Relaxed structures: CdHgTe2

Hydrostatic pressure was applied to CdHgTe2. The atoms and the lattice relaxed at each pressure.

CdHgTe2 (P-6m2), unstable to distortion according to a learned potential, relaxed in PBE (Quantum ESPRESSO):
{"group": "P-6m2", "cell": {"a": 4.899, "c": 6.916}, "sites": [["Cd", "1f", "2/3", "1/3", 0.5], ["Hg", "1c", "1/3", "2/3", 0], ["Te", "1d", "1/3", "2/3", 0.5], ["Te", "1e", "2/3", "1/3", 0]]}

CdHgTe2 (P-6m2), unstable to distortion according to a learned potential, relaxed in revTPSS (VASP):
{"group": "P-6m2", "cell": {"a": 4.86, "c": 6.78}, "sites": [["Cd", "1f", "2/3", "1/3", 0.5], ["Hg", "1c", "1/3", "2/3", 0], ["Te", "1d", "1/3", "2/3", 0.5], ["Te", "1e", "2/3", "1/3", 0]]}

CdHgTe2 (P-6m2), unstable to distortion according to a learned potential, relaxed in LDA (CP2K) (doubtful: it relaxed to a cell whose proportions differ from the given one's by over 8%):
{"group": "P-6m2", "cell": {"a": 4.881, "c": 6.309}, "sites": [["Cd", "1f", "2/3", "1/3", 0.5], ["Hg", "1c", "1/3", "2/3", 0], ["Te", "1d", "1/3", "2/3", 0.5], ["Te", "1e", "2/3", "1/3", 0]]}

CdHgTe2 (P-6m2), at 0.5 GPa, relaxed in PBE (Quantum ESPRESSO):
{"group": "P-6m2", "cell": {"a": 4.896, "c": 6.775}, "sites": [["Cd", "1f", "2/3", "1/3", 0.5], ["Hg", "1c", "1/3", "2/3", 0], ["Te", "1d", "1/3", "2/3", 0.5], ["Te", "1e", "2/3", "1/3", 0]]}

CdHgTe2 (P-6m2), at 0.5 GPa, relaxed in LDA (CP2K):
{"group": "P-6m2", "cell": {"a": 4.868, "c": 6.274}, "sites": [["Cd", "1f", "2/3", "1/3", 0.5], ["Hg", "1c", "1/3", "2/3", 0], ["Te", "1d", "1/3", "2/3", 0.5], ["Te", "1e", "2/3", "1/3", 0]]}

CdHgTe2 (P-6m2), at 1 GPa, relaxed in PBE (Quantum ESPRESSO) (doubtful):
{"group": "P-6m2", "cell": {"a": 4.902, "c": 6.628}, "sites": [["Cd", "1f", "2/3", "1/3", 0.5], ["Hg", "1c", "1/3", "2/3", 0], ["Te", "1d", "1/3", "2/3", 0.5], ["Te", "1e", "2/3", "1/3", 0]]}

CdHgTe2 (P-6m2), at 1 GPa, relaxed in LDA (CP2K):
{"group": "P-6m2", "cell": {"a": 4.855, "c": 6.245}, "sites": [["Cd", "1f", "2/3", "1/3", 0.5], ["Hg", "1c", "1/3", "2/3", 0], ["Te", "1d", "1/3", "2/3", 0.5], ["Te", "1e", "2/3", "1/3", 0]]}

CdHgTe2 (P-6m2), at 2 GPa, relaxed in PBE (Quantum ESPRESSO) (doubtful):
{"group": "P-6m2", "cell": {"a": 4.901, "c": 6.438}, "sites": [["Cd", "1f", "2/3", "1/3", 0.5], ["Hg", "1c", "1/3", "2/3", 0], ["Te", "1d", "1/3", "2/3", 0.5], ["Te", "1e", "2/3", "1/3", 0]]}

CdHgTe2 (P-6m2), at 2 GPa, relaxed in revTPSS (VASP):
{"group": "P-6m2", "cell": {"a": 4.837, "c": 6.451}, "sites": [["Cd", "1f", "2/3", "1/3", 0.5], ["Hg", "1c", "1/3", "2/3", 0], ["Te", "1d", "1/3", "2/3", 0.5], ["Te", "1e", "2/3", "1/3", 0]]}

CdHgTe2 (P-6m2), at 2 GPa, relaxed in LDA (CP2K):
{"group": "P-6m2", "cell": {"a": 4.83, "c": 6.192}, "sites": [["Cd", "1f", "2/3", "1/3", 0.5], ["Hg", "1c", "1/3", "2/3", 0], ["Te", "1d", "1/3", "2/3", 0.5], ["Te", "1e", "2/3", "1/3", 0]]}
